Relaxed structures: AlN

In AlN, one Al atom in 18 was replaced by Ga, Cd or Sn. All runs used one cell of 36 atoms, in which the atoms and the lattice relaxed.

Ga substituting for Al in AlN (P63mc), 1 in 18, relaxed in PBEsol (VASP):
{"group": "R3m", "cell": {"a": 9.351, "c": 14.992}, "sites": [["Al", "3a", 0, 0, 0.2774], ["Al", "3a", 0, 0, 0.6106], ["Al", "9b", 0.1102, 0.5551, 0.7782], ["Al", "9b", 0.1107, 0.5554, 0.4435], ["Al", "9b", 0.1111, 0.5555, 0.1107], ["Al", "18c", 0.0006, 0.3334, 0.2776], ["Ga", "3a", 0, 0, 0.9448], ["N", "3a", 0, 0, 0.075], ["N", "3a", 0, 0, 0.4047], ["N", "3a", 0, 0, 0.7378], ["N", "9b", 0.1063, 0.5532, 0.5702], ["N", "9b", 0.1108, 0.5554, 0.9051], ["N", "9b", 0.111, 0.5555, 0.238], ["N", "18c", 0.0003, 0.3333, 0.0712]]}

Cd substituting for Al in AlN (P63mc), 1 in 18, spin-polarized, relaxed in PBEsol (VASP):
{"group": "R3m", "cell": {"a": 9.409, "c": 15.113}, "sites": [["Al", "3a", 0, 0, 0.2759], ["Al", "3a", 0, 0, 0.6103], ["Al", "9b", 0.1078, 0.5539, 0.7807], ["Al", "9b", 0.108, 0.554, 0.4418], ["Al", "9b", 0.1109, 0.2218, 0.4434], ["Al", "18c", 0.0023, 0.3337, 0.2779], ["Cd", "3a", 0, 0, 0.9459], ["N", "3a", 0, 0, 0.09], ["N", "3a", 0, 0, 0.4041], ["N", "3a", 0, 0, 0.7379], ["N", "9b", 0.0833, 0.5416, 0.5652], ["N", "9b", 0.1089, 0.5545, 0.9066], ["N", "9b", 0.1111, 0.2222, 0.571], ["N", "18c", 0.0016, 0.3339, 0.0705]]}

Sn substituting for Al in AlN (P63mc), 1 in 18, spin-polarized, relaxed in PBEsol (VASP):
{"group": "R3m", "cell": {"a": 9.411, "c": 15.183}, "sites": [["Al", "3a", 0, 0, 0.6088], ["Al", "3a", 0, 0, 0.9432], ["Al", "9b", 0.1068, 0.5534, 0.7734], ["Al", "9b", 0.107, 0.5535, 0.1162], ["Al", "9b", 0.1109, 0.2217, 0.7764], ["Al", "18c", 0, 0.3357, 0.2778], ["N", "3a", 0, 0, 0.0707], ["N", "3a", 0, 0, 0.4269], ["N", "3a", 0, 0, 0.7372], ["N", "9b", 0.0891, 0.5445, 0.8973], ["N", "9b", 0.1077, 0.5538, 0.241], ["N", "9b", 0.1106, 0.5553, 0.5707], ["N", "18c", 0.0022, 0.3334, 0.4034], ["Sn", "3a", 0, 0, 0.2808]]}
